Relaxed structures: CdZn3Te4

In CdZn3Te4, every Te atom was replaced by S or Se. Each began in the structure of CdZn3Te4, and the atoms and the lattice relaxed within its symmetry.

CdZn3Te4 (R3m), relaxed in r2SCAN (our DFT code):
{"group": "R3m", "cell": {"a": 4.394, "c": 43.314}, "sites": [["Cd", "3a", 0, 0, 0.8762], ["Te", "3a", 0, 0, 0.1832], ["Te", "3a", 0, 0, 0.4361], ["Te", "3a", 0, 0, 0.6887], ["Te", "3a", 0, 0, 0.9412], ["Zn", "3a", 0, 0, 0.1222], ["Zn", "3a", 0, 0, 0.3749], ["Zn", "3a", 0, 0, 0.6275]]}

CdZn3Te4 (R3m), relaxed in LDA (CP2K):
{"group": "R3m", "cell": {"a": 4.328, "c": 42.644}, "sites": [["Cd", "3a", 0, 0, 0.1237], ["Te", "3a", 0, 0, 0.0587], ["Te", "3a", 0, 0, 0.3113], ["Te", "3a", 0, 0, 0.5639], ["Te", "3a", 0, 0, 0.8168], ["Zn", "3a", 0, 0, 0.3726], ["Zn", "3a", 0, 0, 0.6251], ["Zn", "3a", 0, 0, 0.8778]]}

CdZn3S4 (R3m), relaxed in r2SCAN (our DFT code):
{"group": "R3m", "cell": {"a": 3.882, "c": 38.474}, "sites": [["Cd", "3a", 0, 0, 0.8765], ["S", "3a", 0, 0, 0.1819], ["S", "3a", 0, 0, 0.4356], ["S", "3a", 0, 0, 0.6889], ["S", "3a", 0, 0, 0.9422], ["Zn", "3a", 0, 0, 0.1216], ["Zn", "3a", 0, 0, 0.375], ["Zn", "3a", 0, 0, 0.6284]]}

CdZn3S4 (R3m), relaxed in PBEsol (our DFT code):
{"group": "R3m", "cell": {"a": 3.857, "c": 38.187}, "sites": [["Cd", "3a", 0, 0, 0.1235], ["S", "3a", 0, 0, 0.0579], ["S", "3a", 0, 0, 0.3111], ["S", "3a", 0, 0, 0.5643], ["S", "3a", 0, 0, 0.818], ["Zn", "3a", 0, 0, 0.3718], ["Zn", "3a", 0, 0, 0.625], ["Zn", "3a", 0, 0, 0.8784]]}

CdZn3Se4 (R3m), relaxed in r2SCAN (our DFT code):
{"group": "R3m", "cell": {"a": 4.076, "c": 40.313}, "sites": [["Cd", "3a", 0, 0, 0.8763], ["Se", "3a", 0, 0, 0.1824], ["Se", "3a", 0, 0, 0.4358], ["Se", "3a", 0, 0, 0.6888], ["Se", "3a", 0, 0, 0.9418], ["Zn", "3a", 0, 0, 0.1218], ["Zn", "3a", 0, 0, 0.375], ["Zn", "3a", 0, 0, 0.628]]}

CdZn3Se4 (R3m), relaxed in PBEsol (our DFT code):
{"group": "R3m", "cell": {"a": 4.052, "c": 40.034}, "sites": [["Cd", "3a", 0, 0, 0.1236], ["Se", "3a", 0, 0, 0.0583], ["Se", "3a", 0, 0, 0.3112], ["Se", "3a", 0, 0, 0.5641], ["Se", "3a", 0, 0, 0.8175], ["Zn", "3a", 0, 0, 0.3721], ["Zn", "3a", 0, 0, 0.6251], ["Zn", "3a", 0, 0, 0.8782]]}

CdZn3Se4 (R3m), relaxed in LDA (CP2K):
{"group": "R3m", "cell": {"a": 4.019, "c": 39.734}, "sites": [["Cd", "3a", 0, 0, 0.1235], ["Se", "3a", 0, 0, 0.0582], ["Se", "3a", 0, 0, 0.3112], ["Se", "3a", 0, 0, 0.5641], ["Se", "3a", 0, 0, 0.8176], ["Zn", "3a", 0, 0, 0.3721], ["Zn", "3a", 0, 0, 0.6251], ["Zn", "3a", 0, 0, 0.8782]]}
